Relaxed structures: SrMgGa4

The outermost plane of Ga on both faces of a (10-10) film of SrMgGa4 was replaced by Al, In or Pb. The film has 18 atoms in its cell. They relaxed, at the in-plane lattice that an earlier step gave it.

A (10-10) film of SrMgGa4, about 12 Å thick (on the ordered crystal's own axes), relaxed in PBEsol (GPAW):
18
Lattice="4.5575 0 0 0 7.0409 0 0 0 23.4551" pbc="T T F"
Ga 0 2.219 6.515
Ga 0 4.822 6.515
Sr 2.279 0 7.613
Mg 2.279 3.52 7.735
Ga 0 2.059 9.108
Ga 0 4.982 9.108
Ga 2.279 2.072 10.405
Ga 2.279 4.969 10.405
Sr 0 0 11.728
Mg 0 3.52 11.728
Ga 2.279 2.072 13.05
Ga 2.279 4.969 13.05
Ga 0 2.059 14.347
Ga 0 4.982 14.347
Mg 2.279 3.52 15.721
Sr 2.279 0 15.842
Ga 0 2.219 16.94
Ga 0 4.822 16.94

A (10-10) film of SrMgGa4, about 12 Å thick (on the ordered crystal's own axes), with Al for the outermost Ga, relaxed in PBEsol (GPAW):
18
Lattice="4.5575 0 0 0 7.0409 0 0 0 23.4267" pbc="T T F"
Al 0 2.195 6.485
Al 0 4.846 6.485
Sr 2.279 0 7.717
Mg 2.279 3.52 7.728
Ga 0 2.073 9.092
Ga 0 4.968 9.092
Ga 2.279 2.076 10.399
Ga 2.279 4.965 10.399
Sr 0 0 11.713
Mg 0 3.52 11.713
Ga 2.279 2.076 13.028
Ga 2.279 4.965 13.028
Ga 0 2.073 14.335
Ga 0 4.968 14.335
Sr 2.279 0 15.709
Mg 2.279 3.52 15.699
Al 0 2.195 16.941
Al 0 4.846 16.941

A (10-10) film of SrMgGa4, about 12 Å thick (on the ordered crystal's own axes), with In for the outermost Ga, relaxed in PBEsol (GPAW):
18
Lattice="4.5575 0 0 0 7.0409 0 0 0 23.4267" pbc="T T F"
In 0 2.033 6.249
In 0 5.007 6.249
Mg 2.279 3.52 7.72
Sr 2.279 0 7.8
Ga 0 2.093 9.091
Ga 0 4.948 9.091
Ga 2.279 2.071 10.396
Ga 2.279 4.969 10.396
Sr 0 0 11.713
Mg 0 3.52 11.713
Ga 2.279 2.071 13.031
Ga 2.279 4.969 13.031
Ga 0 2.093 14.336
Ga 0 4.948 14.336
Sr 2.279 0 15.627
Mg 2.279 3.52 15.707
In 0 2.033 17.177
In 0 5.007 17.177

A (10-10) film of SrMgGa4, about 12 Å thick (on the ordered crystal's own axes), with Pb for the outermost Ga, relaxed in PBEsol (GPAW):
18
Lattice="4.5575 0 0 0 7.0409 0 0 0 23.4267" pbc="T T F"
Pb 0 1.971 6.265
Pb 0 5.07 6.265
Mg 2.279 3.52 7.697
Sr 2.279 0 7.877
Ga 0 1.998 9.124
Ga 0 5.043 9.124
Ga 2.279 2.062 10.417
Ga 2.279 4.979 10.417
Sr 0 0 11.713
Mg 0 3.52 11.713
Ga 2.279 2.062 13.01
Ga 2.279 4.979 13.01
Ga 0 1.998 14.303
Ga 0 5.043 14.303
Sr 2.279 0 15.55
Mg 2.279 3.52 15.729
Pb 0 1.971 17.162
Pb 0 5.07 17.162
